Relaxed structures: AlB2N2P

One point defect at a time was put into AlB2N2P: N vacancy (next to 2 B); Al vacancy; P vacancy. The perfect cell has 36 atoms. Its lattice was held, and the atoms relaxed.

AlB2N2P (Cm), relaxed in r2SCAN+D3(BJ):
{"group": "Cm", "cell": {"a": 10.886, "b": 2.898, "c": 4.901, "beta": 95.52}, "sites": [["Al", "2a", 0.4654, 0.5, 0.9232], ["B", "2a", 0.1568, 0.5, 0.6921], ["B", "2a", 0.3577, 0, 0.3273], ["N", "2a", 0.1115, 0, 0.7532], ["N", "2a", 0.4329, 0, 0.1157], ["P", "2a", 0.309, 0.5, 0.5219]]}

AlB2N2P (Cm), relaxed in PBE+D3(BJ):
{"group": "Cm", "cell": {"a": 10.841, "b": 2.902, "c": 4.861, "beta": 97.18}, "sites": [["Al", "2a", 0.4668, 0.5, 0.925], ["B", "2a", 0.1565, 0.5, 0.6916], ["B", "2a", 0.3565, 0, 0.3254], ["N", "2a", 0.1127, 0, 0.7548], ["N", "2a", 0.4347, 0, 0.1204], ["P", "2a", 0.3061, 0.5, 0.5162]]}

A neutral N vacancy (next to 2 B) in AlB2N2P (Cm), 36-atom cell, relaxed in r2SCAN+D3(BJ):
35
Lattice="-5.4878 -4.3471 4.2897 5.4878 -4.3471 -4.2897 5.33 4.3471 5.5106" pbc="T T T"
B 3.697 -2.898 -1.111
N 4.243 -4.337 -0.8
N 4.243 -1.459 -0.8
Al 0.429 -5.79 -0.281
Al 5.866 -1.44 0.163
N 0.939 -7.245 0.678
N 0.607 -4.273 0.67
N 0.607 -1.523 0.67
N 6.225 -2.898 1.151
N 6.068 -0.019 1.25
B 1.443 -4.316 1.746
B 1.443 -1.48 1.746
B 1.755 -7.245 1.783
B 6.949 -2.898 2.315
B 6.834 0.019 2.392
P 2.242 -5.727 2.788
P 2.242 -0.069 2.788
P 1.924 -2.898 2.881
B -1.75 -4.356 3.154
B -1.75 -1.44 3.154
P 7.419 -1.442 3.383
N -1.297 -2.898 3.517
P 7.253 1.449 3.517
B 3.611 -2.898 3.868
B 3.854 -5.499 3.951
Al -5.059 -4.353 4.008
B 3.854 -0.297 3.951
N 4.172 -4.154 4.266
N 4.172 -1.642 4.266
Al 0.378 -0.009 4.453
Al 0.206 -2.898 4.596
Al 5.138 1.449 5.015
N 0.58 -1.43 5.54
B 1.346 -1.468 6.682
P 1.932 -0.007 7.673

A neutral N vacancy (next to 2 B) in AlB2N2P (Cm), 36-atom cell, relaxed in PBE+D3(BJ):
35
Lattice="-5.3833 -4.3533 4.1759 5.3833 -4.3533 -4.1759 5.3704 4.3533 5.5459" pbc="T T T"
B 3.653 -2.902 -1.053
N 4.19 -4.342 -0.734
N 4.19 -1.462 -0.734
Al 0.418 -5.797 -0.266
Al 5.817 -1.438 0.244
N 0.938 -7.256 0.704
N 0.596 -4.277 0.698
N 0.596 -1.528 0.698
N 6.187 -2.902 1.237
N 6.001 -0.022 1.36
B 1.469 -4.321 1.752
B 1.469 -1.483 1.752
B 6.953 -2.902 2.379
B 6.809 0.021 2.48
P 2.306 -5.732 2.772
P 2.306 -0.072 2.772
P 1.967 -2.902 2.884
B -1.684 -4.364 3.093
B -1.684 -1.441 3.093
P 7.448 -1.443 3.433
N -1.25 -2.902 3.47
P 7.257 1.451 3.598
Al -4.965 -4.361 3.91
B 3.639 -2.902 3.891
B 3.888 -5.508 3.972
B 3.888 -0.296 3.972
N 4.196 -4.161 4.302
N 4.196 -1.643 4.302
Al 0.434 -0.013 4.42
Al 0.235 -2.902 4.587
Al 5.145 1.451 5.054
N 0.618 -1.429 5.536
B -3.591 -2.902 5.962
B 1.426 -1.472 6.656
P 2.065 -0.008 7.609

A neutral Al vacancy in AlB2N2P (Cm), 36-atom cell, spin-polarized, relaxed in r2SCAN+D3(BJ):
35
Lattice="-5.4878 -4.3471 4.2897 5.4878 -4.3471 -4.2897 5.33 4.3471 5.5106" pbc="T T T"
B 6.924 -2.997 -2.579
B 3.762 -2.894 -1.002
N 4.217 -4.347 -0.634
N 4.232 -1.457 -0.646
Al 5.834 -1.454 0.29
N 0.675 -4.347 0.563
N 0.645 -7.328 0.672
N 0.645 -1.366 0.672
N 6.16 -2.886 1.312
N 6.23 0 1.264
B 1.45 -4.347 1.682
B 1.436 -1.35 1.711
B 6.974 -2.924 2.412
B 6.997 0 2.39
P 1.982 -5.822 2.751
P 1.982 -2.872 2.751
P 1.984 0 2.898
B -1.757 -4.347 3.275
B -1.725 -1.454 3.288
P 7.483 -1.458 3.466
P 7.483 1.458 3.466
N -1.256 -2.89 3.643
B 3.687 -2.931 3.708
B 3.709 0 3.756
N 4.001 -4.347 3.915
N 4.167 -1.453 4.066
N 4.167 1.453 4.066
Al 0.347 -2.893 4.579
Al 0.275 0 4.66
Al 5.674 -1.56 5.136
Al 5.674 1.56 5.136
N 0.672 -1.461 5.602
B 1.486 -1.423 6.702
P 1.98 0 7.774
B -1.801 -1.417 7.997

A neutral Al vacancy in AlB2N2P (Cm), 36-atom cell, spin-polarized, relaxed in PBE+D3(BJ):
35
Lattice="-5.3833 -4.3533 4.1759 5.3833 -4.3533 -4.1759 5.3704 4.3533 5.5459" pbc="T T T"
B 6.847 -3.002 -2.469
B 3.722 -2.897 -0.939
N 4.162 -4.353 -0.557
N 4.176 -1.456 -0.572
Al 5.786 -1.458 0.377
N 0.655 -4.353 0.586
N 0.636 -7.356 0.685
N 0.636 -1.351 0.685
N 6.115 -2.89 1.421
N 6.191 0 1.36
B 1.475 -4.353 1.68
B 1.464 -1.352 1.707
B 6.956 -2.934 2.508
B 7.002 0 2.462
P 2.036 -5.833 2.728
P 2.036 -2.874 2.728
P 2.035 0 2.886
B -1.705 -4.353 3.231
B -1.662 -1.456 3.237
P 7.514 -1.46 3.522
P 7.514 1.46 3.522
N -1.207 -2.897 3.604
B 3.722 -2.936 3.718
B 3.746 0 3.77
N 4.03 -4.353 3.934
N 4.191 -1.456 4.09
N 4.191 1.456 4.09
Al 0.402 -2.896 4.553
Al 0.322 0 4.645
Al 5.692 -1.567 5.184
Al 5.692 1.567 5.184
N 0.731 -1.463 5.597
B 1.573 -1.419 6.683
P 2.051 0 7.781
B -1.661 -1.417 7.894

A neutral P vacancy in AlB2N2P (Cm), 36-atom cell, spin-polarized, relaxed in r2SCAN+D3(BJ):
35
Lattice="-5.4878 -4.3471 4.2897 5.4878 -4.3471 -4.2897 5.33 4.3471 5.5106" pbc="T T T"
B 3.722 -2.866 -1.191
N 4.17 -4.347 -0.803
N 4.228 -1.444 -0.842
Al 0.513 -5.824 -0.277
Al 0.513 -2.87 -0.277
Al 5.851 -1.482 0.126
Al 5.304 -4.347 0.605
N 0.761 -7.309 0.676
N 0.87 -4.347 0.675
N 0.761 -1.385 0.676
N 6.243 0 1.065
N 5.982 -2.872 1.264
B 1.556 -0.946 1.738
B 1.556 0.946 1.738
B 1.641 -4.347 1.821
B 6.944 0 2.255
B 6.822 -2.901 2.377
P 2.125 -6.05 2.724
P 2.125 -2.644 2.724
B -1.767 -4.347 3.125
B -1.765 -1.481 3.098
P 7.409 -1.445 3.319
P 7.409 1.445 3.319
N -1.26 -2.903 3.448
B 3.599 -2.895 3.912
B 3.599 2.895 3.912
N 4.025 -4.347 4.246
B 3.969 0 4.236
Al 0.364 -2.865 4.416
N 4.13 -1.399 4.355
N 4.13 1.399 4.355
N 0.494 -1.475 5.554
B 1.334 -1.446 6.667
P 1.858 0 7.678
Al 0.158 0 9.421

A neutral P vacancy in AlB2N2P (Cm), 36-atom cell, spin-polarized, relaxed in PBE+D3(BJ):
35
Lattice="-5.3833 -4.3533 4.1759 5.3833 -4.3533 -4.1759 5.3704 4.3533 5.5459" pbc="T T T"
B 3.684 -2.872 -1.137
N 4.176 -1.445 -0.777
N 4.116 -4.353 -0.734
Al 0.505 -5.834 -0.265
Al 0.505 -2.872 -0.265
Al 5.803 -1.485 0.205
N 0.744 -7.318 0.716
N 0.863 -4.353 0.699
Al 5.235 -4.353 0.702
N 0.744 -1.389 0.716
N 6.194 0 1.154
N 5.938 -2.876 1.358
B 1.681 -4.353 1.82
B 1.579 -0.942 1.752
B 1.579 0.942 1.752
B 6.938 0 2.324
B 6.808 -2.908 2.454
P 2.194 -6.062 2.698
P 2.194 -2.645 2.698
B -1.699 -1.482 3.039
B -1.707 -4.353 3.068
N -1.207 -2.908 3.399
P 7.439 -1.449 3.367
P 7.439 1.449 3.367
B 3.634 -2.893 3.935
B 3.634 2.893 3.935
N 4.037 -4.353 4.283
B 3.997 0 4.271
Al 0.419 -2.868 4.381
N 4.146 -1.407 4.391
N 4.146 1.407 4.391
N 0.555 -1.477 5.534
B 1.424 -1.445 6.63
P 1.967 0 7.64
Al 0.267 0 9.376
